Relaxed structures: TaNb2CN2

The amount of Bi in TaNb2CN2 was varied, by putting it in place of one Nb atom (next to 6 N) in cells of 24 and 12 atoms. In each cell the atoms and the lattice relaxed.

TaNb2CN2 (P3m1), relaxed in r2SCAN (VASP):
{"group": "P3m1", "cell": {"a": 2.996, "c": 8.645}, "sites": [["C", "1b", "1/3", "2/3", 0.6641], ["N", "1b", "1/3", "2/3", 0.0034], ["N", "1b", "1/3", "2/3", 0.3331], ["Nb", "1c", "2/3", "1/3", 0.1665], ["Nb", "1c", "2/3", "1/3", 0.8309], ["Ta", "1c", "2/3", "1/3", 0.5019]]}

Bi substituting for Nb (next to 6 N) in TaNb2CN2 (P3m1), 12.5% Bi, relaxed in PBE (VASP):
{"group": "P3m1", "cell": {"a": 6.058, "c": 8.719}, "sites": [["Bi", "1a", 0, 0, 0.1651], ["C", "1b", "1/3", "2/3", 0.6663], ["C", "3d", 0.3344, 0.1672, 0.666], ["N", "1b", "1/3", "2/3", 0.0067], ["N", "1b", "1/3", "2/3", 0.3281], ["N", "3d", 0.3607, 0.1803, 0.3466], ["N", "3d", 0.3615, 0.1808, 0.9876], ["Nb", "1a", 0, 0, 0.8273], ["Nb", "3d", 0.0005, 0.5002, 0.8304], ["Nb", "3d", 0.5011, 0.0022, 0.166], ["Ta", "1a", 0, 0, 0.5063], ["Ta", "3d", 0.0024, 0.5012, 0.5034]]}

Bi substituting for Nb (next to 6 N) in TaNb2CN2 (P3m1), 25% Bi, relaxed in PBE (VASP):
12
Lattice="1.5276 -2.646 0 -3.0553 0 0 0 0 -18.2499" pbc="T T T"
N -1.528 -0.882 -17.572
Nb 0 -1.764 -16.399
C -1.528 -0.882 -14.892
Ta 0 -1.764 -13.528
N -1.528 -0.882 -12.048
Nb 0 -1.764 -10.645
N -1.528 -0.882 -9.26
Nb 0 -1.764 -7.777
C -1.528 -0.882 -6.401
Ta 0 -1.764 -4.895
N -1.528 -0.882 -3.765
Bi 0 -1.764 -1.443

Bi substituting for Nb (next to 6 N) in TaNb2CN2 (P3m1), 25% Bi, relaxed in r2SCAN (VASP):
12
Lattice="1.5277 -2.646 0 -3.0554 0 0 0 0 -18.194" pbc="T T T"
N -1.528 -0.882 -17.628
Nb 0 -1.764 -16.358
C -1.528 -0.882 -14.866
Ta 0 -1.764 -13.506
N -1.528 -0.882 -12.044
Nb 0 -1.764 -10.619
N -1.528 -0.882 -9.225
Nb 0 -1.764 -7.734
C -1.528 -0.882 -6.34
Ta 0 -1.764 -4.846
N -1.528 -0.882 -3.742
Bi 0 -1.764 -1.354
